Relaxed structures: MoIrSi

In MoIrSi, one Si atom in 8 was replaced by Al, Ga or As. All runs used one cell of 24 atoms, in which the atoms and the lattice relaxed.

MoIrSi (Pnma), relaxed in r2SCAN+SOC:
{"group": "Pnma", "cell": {"a": 6.196, "b": 3.859, "c": 7.077}, "sites": [["Ir", "4c", 0.1457, 0.25, 0.5628], ["Mo", "4c", 0.0273, 0.25, 0.1681], ["Si", "4c", 0.2387, 0.75, 0.3777]]}

MoIrSi (Pnma), relaxed in HSE06:
{"group": "Pnma", "cell": {"a": 6.301, "b": 3.778, "c": 7.048}, "sites": [["Ir", "4c", 0.1476, 0.25, 0.5604], ["Mo", "4c", 0.0274, 0.25, 0.1565], ["Si", "4c", 0.2291, 0.75, 0.3712]]}

MoIrSi (Pnma), relaxed in HISS:
{"group": "Pnma", "cell": {"a": 6.305, "b": 3.746, "c": 7.027}, "sites": [["Ir", "4c", 0.1478, 0.75, 0.56], ["Mo", "4c", 0.0274, 0.75, 0.1541], ["Si", "4c", 0.227, 0.25, 0.3697]]}

Al substituting for Si in MoIrSi (Pnma), 1 in 8, relaxed in r2SCAN:
24
Lattice="-6.2968 3.8134 -0.0029 6.2968 3.8134 0.0029 -0.0034 -3.8134 -7.107" pbc="T T T"
Ir -2.228 0.953 -6.746
Ir 4.051 0.953 -6.657
Si -4.595 0.953 -6.212
Si 1.649 0.953 -6.209
Mo -0.173 -0.988 -5.953
Mo -0.173 2.894 -5.953
Mo -3.323 2.848 -4.712
Mo 2.974 2.872 -4.709
Al -1.441 0.953 -4.486
Si 4.819 0.953 -4.436
Ir 0.967 0.953 -3.973
Ir 0.925 4.767 -3.992
Ir -0.921 -0.97 -3.093
Ir -0.921 2.877 -3.093
Si -4.836 2.854 -2.659
Si 1.46 2.866 -2.656
Mo -2.993 0.953 -2.378
Mo 3.316 0.953 -2.401
Mo 0.166 0.953 -1.152
Mo 0.174 4.767 -1.16
Si -1.682 2.846 -0.891
Si 4.615 2.874 -0.888
Ir -4.084 2.856 -0.439
Ir 2.213 2.864 -0.436

Al substituting for Si in MoIrSi (Pnma), 1 in 8, relaxed in PBEsol:
24
Lattice="-6.1487 3.8662 -0.0006 6.1487 3.8662 0.0006 -0.0007 -3.8662 -7.0885" pbc="T T T"
Ir -2.183 0.967 -6.715
Ir 3.958 0.967 -6.636
Si -4.538 0.967 -6.226
Si 1.566 0.967 -6.227
Mo -0.162 -0.986 -5.87
Mo -0.162 2.919 -5.87
Mo -3.248 2.911 -4.765
Mo 2.901 2.889 -4.764
Al -1.472 0.967 -4.433
Si 4.673 0.967 -4.401
Ir 0.932 0.967 -3.971
Ir 0.907 4.833 -3.989
Ir -0.892 -0.985 -3.083
Ir -0.892 2.918 -3.083
Si -4.67 2.895 -2.682
Si 1.479 2.904 -2.682
Mo -2.926 0.967 -2.289
Mo 3.239 0.967 -2.339
Mo 0.163 0.967 -1.218
Mo 0.167 4.833 -1.225
Si -1.592 2.887 -0.855
Si 4.557 2.912 -0.855
Ir -3.981 2.896 -0.443
Ir 2.168 2.903 -0.442

Al substituting for Si in MoIrSi (Pnma), 1 in 8, relaxed in HSE06:
24
Lattice="-6.3539 3.7472 -0.0056 6.3539 3.7472 0.0056 -0.0065 -3.7472 -7.0942" pbc="T T T"
Ir -2.236 0.937 -6.745
Ir 4.086 0.937 -6.652
Si -4.593 0.937 -6.168
Si 1.693 0.937 -6.167
Mo -0.179 -0.993 -5.996
Mo -0.179 2.866 -5.996
Mo -3.349 2.775 -4.654
Mo 3.005 2.846 -4.649
Al -1.401 0.937 -4.515
Si 4.876 0.937 -4.445
Ir 0.99 0.937 -3.958
Ir 0.928 4.684 -3.973
Ir -0.935 -0.951 -3.094
Ir -0.935 2.825 -3.094
Si -4.918 2.804 -2.628
Si 1.436 2.817 -2.622
Mo -3.02 0.937 -2.441
Mo 3.342 0.937 -2.436
Mo 0.165 0.937 -1.093
Mo 0.176 4.684 -1.103
Si -1.739 2.795 -0.925
Si 4.615 2.826 -0.92
Ir -4.13 2.809 -0.43
Ir 2.224 2.811 -0.424

Al substituting for Si in MoIrSi (Pnma), 1 in 8, relaxed in HISS:
24
Lattice="-6.3256 3.7345 -0.0141 6.3256 3.7345 0.0141 -0.0161 -3.7345 -7.0729" pbc="T T T"
Ir -2.177 0.934 -6.747
Ir 3.999 0.934 -6.595
Si 1.588 0.934 -6.204
Si -4.535 0.934 -6.137
Mo -0.186 -1.132 -5.95
Mo -0.186 2.999 -5.95
Mo -3.324 2.656 -4.677
Mo 3.002 2.945 -4.663
Al -1.315 0.934 -4.545
Si 4.747 0.934 -4.352
Ir 1.036 0.934 -3.957
Ir 0.884 4.668 -3.932
Ir -0.924 -0.914 -3.078
Ir -0.924 2.781 -3.078
Si -4.897 2.798 -2.623
Si 1.428 2.804 -2.609
Mo -3.022 0.934 -2.467
Mo 3.337 0.934 -2.401
Mo 0.142 0.934 -1.063
Mo 0.183 4.668 -1.125
Si -1.744 2.771 -0.93
Si 4.581 2.831 -0.916
Ir -4.105 2.822 -0.444
Ir 2.22 2.78 -0.43

Ga substituting for Si in MoIrSi (Pnma), 1 in 8, relaxed in r2SCAN:
24
Lattice="-6.2921 3.8188 -0.0059 6.2921 3.8188 0.0059 -0.0069 -3.8188 -7.111" pbc="T T T"
Ir -2.238 0.955 -6.784
Ir 4.047 0.955 -6.654
Si -4.601 0.955 -6.223
Si 1.648 0.955 -6.208
Mo -0.175 -0.977 -5.954
Mo -0.175 2.887 -5.954
Mo -3.325 2.861 -4.713
Mo 2.967 2.867 -4.707
Ga -1.473 0.955 -4.498
Si 4.822 0.955 -4.438
Ir 0.97 0.955 -3.966
Ir 0.927 4.774 -3.998
Ir -0.918 -0.977 -3.083
Ir -0.918 2.887 -3.083
Si -4.832 2.857 -2.662
Si 1.46 2.872 -2.656
Mo -2.986 0.955 -2.377
Mo 3.312 0.955 -2.407
Mo 0.175 4.774 -1.165
Mo 0.166 0.955 -1.148
Si -1.678 2.846 -0.89
Si 4.614 2.882 -0.884
Ir -4.082 2.855 -0.442
Ir 2.21 2.873 -0.436

Ga substituting for Si in MoIrSi (Pnma), 1 in 8, relaxed in PBEsol:
24
Lattice="-6.1429 3.8696 -0.0056 6.1429 3.8696 0.0056 -0.0065 -3.8696 -7.0953" pbc="T T T"
Ir -2.192 0.967 -6.752
Ir 3.949 0.967 -6.636
Si -4.546 0.967 -6.24
Si 1.559 0.967 -6.229
Mo -0.169 -0.976 -5.873
Mo -0.169 2.911 -5.873
Mo -3.247 2.916 -4.775
Mo 2.896 2.889 -4.77
Ga -1.51 0.967 -4.44
Si 4.67 0.967 -4.402
Ir 0.934 0.967 -3.966
Ir 0.907 4.837 -3.996
Ir -0.887 -0.991 -3.076
Ir -0.887 2.926 -3.076
Si -4.662 2.896 -2.69
Si 1.481 2.908 -2.684
Mo -2.921 0.967 -2.285
Mo 3.234 0.967 -2.34
Mo 0.162 0.967 -1.214
Mo 0.168 4.837 -1.232
Si -1.587 2.887 -0.856
Si 4.556 2.917 -0.85
Ir -3.979 2.894 -0.448
Ir 2.164 2.91 -0.442

Ga substituting for Si in MoIrSi (Pnma), 1 in 8, relaxed in HSE06:
24
Lattice="-6.3615 3.7461 -0.0069 6.3615 3.7461 0.0069 -0.0082 -3.7461 -7.103" pbc="T T T"
Ir -2.25 0.937 -6.792
Ir 4.093 0.937 -6.657
Si -4.603 0.937 -6.178
Si 1.705 0.937 -6.163
Mo -0.177 -0.979 -6.009
Mo -0.177 2.852 -6.009
Mo -3.357 2.79 -4.65
Mo 3.004 2.83 -4.643
Ga -1.431 0.937 -4.537
Si 4.9 0.937 -4.459
Ir 0.993 0.937 -3.952
Ir 0.935 4.683 -3.982
Ir -0.937 -0.958 -3.084
Ir -0.937 2.831 -3.084
Si -4.926 2.801 -2.629
Si 1.435 2.818 -2.622
Mo 3.343 0.937 -2.451
Mo -3.019 0.937 -2.446
Mo 0.164 0.937 -1.087
Mo 0.177 4.683 -1.103
Si -1.742 2.79 -0.925
Si 4.619 2.829 -0.918
Ir -4.137 2.803 -0.432
Ir 2.224 2.816 -0.425

As substituting for Si in MoIrSi (Pnma), 1 in 8, relaxed in r2SCAN:
24
Lattice="-6.1652 3.9001 -0.0011 6.1652 3.9001 0.0011 -0.0013 -3.9001 -7.0944" pbc="T T T"
Ir -2.191 0.975 -6.676
Ir 3.978 0.975 -6.65
Si -4.558 0.975 -6.243
Si 1.589 0.975 -6.238
Mo -0.156 -0.995 -5.902
Mo -0.156 2.945 -5.902
Mo 2.897 2.866 -4.761
Mo -3.268 2.984 -4.762
As -1.565 0.975 -4.376
Si 4.704 0.975 -4.414
Ir 0.875 0.975 -3.994
Ir 0.916 4.875 -4.005
Ir -0.88 -1.012 -3.067
Ir -0.88 2.962 -3.067
Si -4.672 2.927 -2.697
Si 1.493 2.923 -2.696
Mo 3.245 0.975 -2.352
Mo -2.926 0.975 -2.312
Mo 0.175 0.975 -1.194
Mo 0.176 4.875 -1.204
Si -1.596 2.922 -0.851
Si 4.57 2.928 -0.849
Ir -3.976 2.92 -0.46
Ir 2.189 2.93 -0.459

As substituting for Si in MoIrSi (Pnma), 1 in 8, relaxed in PBEsol:
24
Lattice="-6.105 3.8991 -0.0025 6.105 3.8991 0.0025 -0.0029 -3.8991 -7.0829" pbc="T T T"
Ir -2.171 0.975 -6.669
Ir 3.94 0.975 -6.637
Si -4.534 0.975 -6.239
Si 1.56 0.975 -6.231
Mo -0.156 -0.99 -5.875
Mo -0.156 2.939 -5.875
Mo 2.873 2.877 -4.768
Mo -3.233 2.972 -4.771
As -1.56 0.975 -4.371
Si 4.64 0.975 -4.4
Ir 0.872 0.975 -3.988
Ir 0.906 4.874 -3.997
Ir -0.873 -1.009 -3.064
Ir -0.873 2.959 -3.064
Si -4.613 2.926 -2.696
Si 1.492 2.922 -2.694
Mo -2.899 0.975 -2.298
Mo 3.212 0.975 -2.33
Mo 0.17 0.975 -1.211
Mo 0.172 4.874 -1.216
Si -1.566 2.921 -0.846
Si 4.539 2.928 -0.843
Ir -3.94 2.918 -0.459
Ir 2.165 2.93 -0.456

As substituting for Si in MoIrSi (Pnma), 1 in 8, relaxed in r2SCAN+SOC:
24
Lattice="-6.1559 3.9026 -0.0011 6.1559 3.9026 0.0011 -0.0013 -3.9026 -7.0935" pbc="T T T"
Ir -2.188 0.976 -6.675
Ir 3.973 0.976 -6.65
Si -4.553 0.976 -6.241
Si 1.585 0.976 -6.236
Mo -0.156 -0.995 -5.902
Mo -0.156 2.946 -5.902
Mo 2.892 2.868 -4.761
Mo -3.264 2.986 -4.762
As -1.567 0.976 -4.375
Si 4.696 0.976 -4.415
Ir 0.872 0.976 -3.994
Ir 0.915 4.878 -4.004
Ir -0.878 -1.013 -3.067
Ir -0.878 2.964 -3.067
Si -4.663 2.929 -2.696
Si 1.493 2.924 -2.695
Mo -2.922 0.976 -2.31
Mo 3.241 0.976 -2.35
Mo 0.175 0.976 -1.197
Mo 0.177 4.878 -1.203
Si -1.591 2.924 -0.852
Si 4.565 2.93 -0.851
Ir -3.97 2.922 -0.459
Ir 2.186 2.932 -0.458

As substituting for Si in MoIrSi (Pnma), 1 in 8, relaxed in HISS:
24
Lattice="-6.2649 3.7983 0.0024 6.2649 3.7983 -0.0024 0.0027 -3.7983 -7.0226" pbc="T T T"
Ir -2.208 0.95 -6.606
Ir 4.057 0.95 -6.624
Si -4.521 0.95 -6.075
Si 1.716 0.95 -6.079
Mo -0.16 -0.959 -5.961
Mo -0.16 2.858 -5.961
Mo 2.939 2.75 -4.63
Mo -3.326 2.947 -4.628
Si 4.894 0.95 -4.474
As -1.568 0.95 -4.331
Ir 0.855 0.95 -3.93
Ir 0.95 4.748 -3.936
Ir -0.915 -1.013 -3.056
Ir -0.915 2.912 -3.056
Si 1.48 2.846 -2.663
Si -4.785 2.852 -2.661
Mo 3.287 0.95 -2.412
Mo -2.951 0.95 -2.336
Mo 0.18 0.95 -1.103
Mo 0.184 4.748 -1.105
Si 4.569 2.846 -0.89
Si -1.695 2.851 -0.888
Ir 2.195 2.842 -0.434
Ir -4.07 2.855 -0.431
